Relaxed structures: LaCuHf2N4

In LaCuHf2N4, a fraction x of the La atoms was replaced by Y. Every composition used one cell of 16 atoms with 2 of these sites, and the atoms and the lattice relaxed.

LaCuHf2N4 (Cmcm), relaxed in PBEsol (our DFT code):
{"group": "Cmcm", "cell": {"a": 3.279, "b": 10.888, "c": 11.117}, "sites": [["Cu", "4c", 0, 0.1614, 0.25], ["Hf", "8f", 0, 0.3662, 0.5554], ["La", "4c", 0, 0.1041, 0.75], ["N", "4a", 0, 0, 0], ["N", "4c", 0, 0.4426, 0.75], ["N", "8f", 0, 0.2641, 0.1063]]}

LaCuHf2N4 (Cmcm), relaxed in SOGGA (VASP):
{"group": "Cmcm", "cell": {"a": 3.266, "b": 10.846, "c": 11.067}, "sites": [["Cu", "4c", 0, 0.1611, 0.25], ["Hf", "8f", 0, 0.3662, 0.5556], ["La", "4c", 0, 0.1045, 0.75], ["N", "4a", 0, 0, 0], ["N", "4c", 0, 0.4428, 0.75], ["N", "8f", 0, 0.264, 0.1061]]}

LaCuHf2N4 (Cmcm), relaxed in r2SCAN+SOC (our DFT code):
{"group": "Cmcm", "cell": {"a": 3.301, "b": 10.951, "c": 11.206}, "sites": [["Cu", "4c", 0, 0.1625, 0.25], ["Hf", "8f", 0, 0.3657, 0.5556], ["La", "4c", 0, 0.1029, 0.75], ["N", "4a", 0, 0, 0], ["N", "4c", 0, 0.4417, 0.75], ["N", "8f", 0, 0.2634, 0.105]]}

LaCuHf2N4 (Cmcm), relaxed in HISS (our DFT code):
{"group": "Cmcm", "cell": {"a": 3.296, "b": 10.907, "c": 11.188}, "sites": [["Cu", "4c", 0, 0.1623, 0.25], ["Hf", "8f", 0, 0.3655, 0.5562], ["La", "4c", 0, 0.103, 0.75], ["N", "4a", 0, 0, 0], ["N", "4c", 0, 0.4433, 0.75], ["N", "8f", 0, 0.2631, 0.1042]]}

LaYCu2Hf4N8 (Amm2), relaxed in PBEsol (our DFT code):
{"group": "Amm2", "cell": {"a": 11.06, "b": 3.249, "c": 10.774}, "sites": [["Cu", "2a", 0, 0, 0.1615], ["Cu", "2b", 0.5, 0, 0.8448], ["Hf", "4c", 0.1964, 0, 0.632], ["Hf", "4c", 0.3082, 0, 0.3656], ["La", "2a", 0, 0, 0.8947], ["N", "2a", 0, 0, 0.557], ["N", "2b", 0.5, 0, 0.4553], ["N", "4c", 0.1458, 0, 0.2632], ["N", "4c", 0.2497, 0, 0.9976], ["N", "4c", 0.3625, 0, 0.7313], ["Y", "2b", 0.5, 0, 0.1072]]}

LaYCu2Hf4N8 (Amm2), relaxed in r2SCAN (our DFT code):
{"group": "Amm2", "cell": {"a": 11.146, "b": 3.269, "c": 10.837}, "sites": [["Cu", "2a", 0, 0, 0.1625], ["Cu", "2b", 0.5, 0, 0.8435], ["Hf", "4c", 0.1966, 0, 0.6327], ["Hf", "4c", 0.3086, 0, 0.3656], ["La", "2a", 0, 0, 0.8958], ["N", "2a", 0, 0, 0.5576], ["N", "2b", 0.5, 0, 0.4547], ["N", "4c", 0.1472, 0, 0.2624], ["N", "4c", 0.2503, 0, 0.9976], ["N", "4c", 0.3617, 0, 0.7317], ["Y", "2b", 0.5, 0, 0.1059]]}

LaYCu2Hf4N8 (Amm2), relaxed in SOGGA (VASP):
{"group": "Amm2", "cell": {"a": 11.009, "b": 3.237, "c": 10.734}, "sites": [["Cu", "2a", 0, 0, 0.1612], ["Cu", "2b", 0.5, 0, 0.8451], ["Hf", "4c", 0.1962, 0, 0.6319], ["Hf", "4c", 0.3083, 0, 0.3656], ["La", "2a", 0, 0, 0.8942], ["N", "2a", 0, 0, 0.5567], ["N", "2b", 0.5, 0, 0.4554], ["N", "4c", 0.1459, 0, 0.2632], ["N", "4c", 0.2496, 0, 0.9976], ["N", "4c", 0.3623, 0, 0.7315], ["Y", "2b", 0.5, 0, 0.1077]]}

LaYCu2Hf4N8 (Amm2), relaxed in r2SCAN+SOC (our DFT code):
{"group": "Amm2", "cell": {"a": 11.142, "b": 3.268, "c": 10.833}, "sites": [["Cu", "2a", 0, 0, 0.1625], ["Cu", "2b", 0.5, 0, 0.8434], ["Hf", "4c", 0.1966, 0, 0.6327], ["Hf", "4c", 0.3086, 0, 0.3656], ["La", "2a", 0, 0, 0.8957], ["N", "2a", 0, 0, 0.5576], ["N", "2b", 0.5, 0, 0.4546], ["N", "4c", 0.1473, 0, 0.2624], ["N", "4c", 0.2503, 0, 0.9976], ["N", "4c", 0.3616, 0, 0.7317], ["Y", "2b", 0.5, 0, 0.1059]]}

LaYCu2Hf4N8 (Amm2), relaxed in HISS (our DFT code):
{"group": "Amm2", "cell": {"a": 11.128, "b": 3.262, "c": 10.793}, "sites": [["Cu", "2a", 0, 0, 0.1624], ["Cu", "2b", 0.5, 0, 0.8433], ["Hf", "4c", 0.1959, 0, 0.6328], ["Hf", "4c", 0.309, 0, 0.3655], ["La", "2a", 0, 0, 0.8956], ["N", "2a", 0, 0, 0.5561], ["N", "2b", 0.5, 0, 0.4558], ["N", "4c", 0.148, 0, 0.2623], ["N", "4c", 0.25, 0, 0.9976], ["N", "4c", 0.3604, 0, 0.7324], ["Y", "2b", 0.5, 0, 0.1056]]}

YCuHf2N4 (Cmcm), relaxed in r2SCAN (our DFT code):
{"group": "Cmcm", "cell": {"a": 3.237, "b": 10.711, "c": 11.084}, "sites": [["Cu", "4c", 0, 0.1567, 0.25], ["Hf", "8f", 0, 0.3672, 0.5568], ["N", "4a", 0, 0, 0], ["N", "4c", 0, 0.4553, 0.75], ["N", "8f", 0, 0.2675, 0.1095], ["Y", "4c", 0, 0.1073, 0.75]]}
